Relaxed structures: Hf5C2N3

Biaxial strain was applied to Hf5C2N3 in the (001) plane. Positive strain is tensile. Indices refer to the conventional cell of the ordered crystal (C2/m). On the cubic axes of the simpler crystal in which C and N aren't told apart, (001) is of the type {311}. The atoms and the rest of the lattice relaxed, so that the only stress is the imposed one.

Hf5C2N3 (C2/m), relaxed in LDA (SIESTA):
{"group": "C2/m", "cell": {"a": 10.577, "b": 3.191, "c": 7.814, "beta": 119.57}, "sites": [["C", "4i", 0.2, 0, 0.7981], ["Hf", "2c", 0, 0, 0.5], ["Hf", "4i", 0.1021, 0.5, 0.8996], ["Hf", "4i", 0.1996, 0, 0.2971], ["N", "2a", 0, 0, 0], ["N", "4i", 0.101, 0.5, 0.4022]]}

Hf5C2N3 (C2/m), -1.5% biaxial strain in the (001) plane, relaxed in PBE (VASP):
{"group": "C2/m", "cell": {"a": 10.587, "b": 3.193, "c": 7.97, "beta": 119.2}, "sites": [["C", "4i", 0.1998, 0, 0.7978], ["Hf", "2c", 0, 0, 0.5], ["Hf", "4i", 0.1025, 0.5, 0.9005], ["Hf", "4i", 0.1992, 0, 0.2965], ["N", "2a", 0, 0, 0], ["N", "4i", 0.1014, 0.5, 0.403]]}

Hf5C2N3 (C2/m), -3% biaxial strain in the (001) plane, relaxed in PBE (VASP):
{"group": "C2/m", "cell": {"a": 10.426, "b": 3.145, "c": 8.016, "beta": 118.9}, "sites": [["C", "4i", 0.1996, 0, 0.7977], ["Hf", "2c", 0, 0, 0.5], ["Hf", "4i", 0.1025, 0.5, 0.9012], ["Hf", "4i", 0.1984, 0, 0.2964], ["N", "2a", 0, 0, 0], ["N", "4i", 0.1018, 0.5, 0.4039]]}

Hf5C2N3 (C2/m), -4.5% biaxial strain in the (001) plane, relaxed in PBE (VASP):
{"group": "C2/m", "cell": {"a": 10.265, "b": 3.096, "c": 8.078, "beta": 118.67}, "sites": [["C", "4i", 0.1994, 0, 0.7976], ["Hf", "2c", 0, 0, 0.5], ["Hf", "4i", 0.1026, 0.5, 0.9019], ["Hf", "4i", 0.1976, 0, 0.296], ["N", "2a", 0, 0, 0], ["N", "4i", 0.1022, 0.5, 0.4049]]}

Hf5C2N3 (C2/m), -4.5% biaxial strain in the (001) plane, relaxed in LDA (SIESTA):
{"group": "C2/m", "cell": {"a": 10.104, "b": 3.047, "c": 7.967, "beta": 118.83}, "sites": [["C", "4i", 0.1994, 0, 0.7978], ["Hf", "2c", 0, 0, 0.5], ["Hf", "4i", 0.102, 0.5, 0.9017], ["Hf", "4i", 0.1972, 0, 0.2962], ["N", "2a", 0, 0, 0], ["N", "4i", 0.1022, 0.5, 0.405]]}

Hf5C2N3 (C2/m), -4.5% biaxial strain in the (001) plane, other dimensions held, relaxed in PBE (VASP):
{"group": "C2/m", "cell": {"a": 10.264, "b": 3.096, "c": 7.853, "beta": 118.47}, "sites": [["C", "4i", 0.1995, 0, 0.7977], ["Hf", "2c", 0, 0, 0.5], ["Hf", "4i", 0.1021, 0.5, 0.9013], ["Hf", "4i", 0.1982, 0, 0.2968], ["N", "2a", 0, 0, 0], ["N", "4i", 0.1016, 0.5, 0.4036]]}
